Relaxed structures: MgPtPdGe

One point defect at a time was put into MgPtPdGe: Ge vacancy; Pt vacancy. The perfect cell has 32 atoms. Its lattice was held, and the atoms relaxed.

MgPtPdGe (F-43m), relaxed in PBEsol (VASP):
{"group": "F-43m", "cell": {"a": 6.227}, "sites": [["Ge", "4b", 0, 0, 0.5], ["Mg", "4a", 0, 0, 0], ["Pd", "4d", 0.25, 0.25, 0.75], ["Pt", "4c", 0.25, 0.25, 0.25]]}

A neutral Ge vacancy in MgPtPdGe (F-43m), 32-atom cell, relaxed in r2SCAN (VASP):
{"group": "F-43m", "cell": {"a": 12.498}, "sites": [["Ge", "4c", 0.25, 0.25, 0.25], ["Ge", "24f", 0, 0, 0.25], ["Mg", "4a", 0, 0, 0], ["Mg", "4b", 0, 0, 0.5], ["Mg", "24g", 0.0102, 0.25, 0.75], ["Pd", "16e", 0.1198, 0.1198, 0.6198], ["Pd", "16e", 0.1287, 0.1287, 0.1287], ["Pt", "16e", 0.1184, 0.1184, 0.8816], ["Pt", "16e", 0.1272, 0.1272, 0.3728]]}

A neutral Ge vacancy in MgPtPdGe (F-43m), 32-atom cell, relaxed in PBEsol (VASP):
{"group": "F-43m", "cell": {"a": 12.454}, "sites": [["Ge", "4c", 0.25, 0.25, 0.25], ["Ge", "24f", 0, 0, 0.25], ["Mg", "4a", 0, 0, 0], ["Mg", "4b", 0, 0, 0.5], ["Mg", "24g", 0.0101, 0.25, 0.75], ["Pd", "16e", 0.1197, 0.1197, 0.6197], ["Pd", "16e", 0.1283, 0.1283, 0.1283], ["Pt", "16e", 0.1187, 0.1187, 0.8813], ["Pt", "16e", 0.1272, 0.1272, 0.3728]]}

A neutral Pt vacancy in MgPtPdGe (F-43m), 32-atom cell, relaxed in r2SCAN (VASP):
{"group": "F-43m", "cell": {"a": 12.498}, "sites": [["Ge", "16e", 0.1262, 0.1262, 0.3738], ["Ge", "16e", 0.1275, 0.1275, 0.8725], ["Mg", "16e", 0.1158, 0.1158, 0.1158], ["Mg", "16e", 0.1263, 0.1263, 0.6263], ["Pd", "4c", 0.25, 0.25, 0.25], ["Pd", "4d", 0.25, 0.25, 0.75], ["Pd", "24f", 0, 0, 0.2552], ["Pt", "4b", 0, 0, 0.5], ["Pt", "24g", 0.0063, 0.25, 0.25]]}

A neutral Pt vacancy in MgPtPdGe (F-43m), 32-atom cell, relaxed in PBEsol (VASP):
{"group": "F-43m", "cell": {"a": 12.454}, "sites": [["Ge", "16e", 0.1263, 0.1263, 0.3737], ["Ge", "16e", 0.1274, 0.1274, 0.8726], ["Mg", "16e", 0.1149, 0.1149, 0.1149], ["Mg", "16e", 0.1265, 0.1265, 0.6265], ["Pd", "4c", 0.25, 0.25, 0.25], ["Pd", "4d", 0.25, 0.25, 0.75], ["Pd", "24f", 0, 0, 0.2562], ["Pt", "4b", 0, 0, 0.5], ["Pt", "24g", 0.0062, 0.25, 0.25]]}
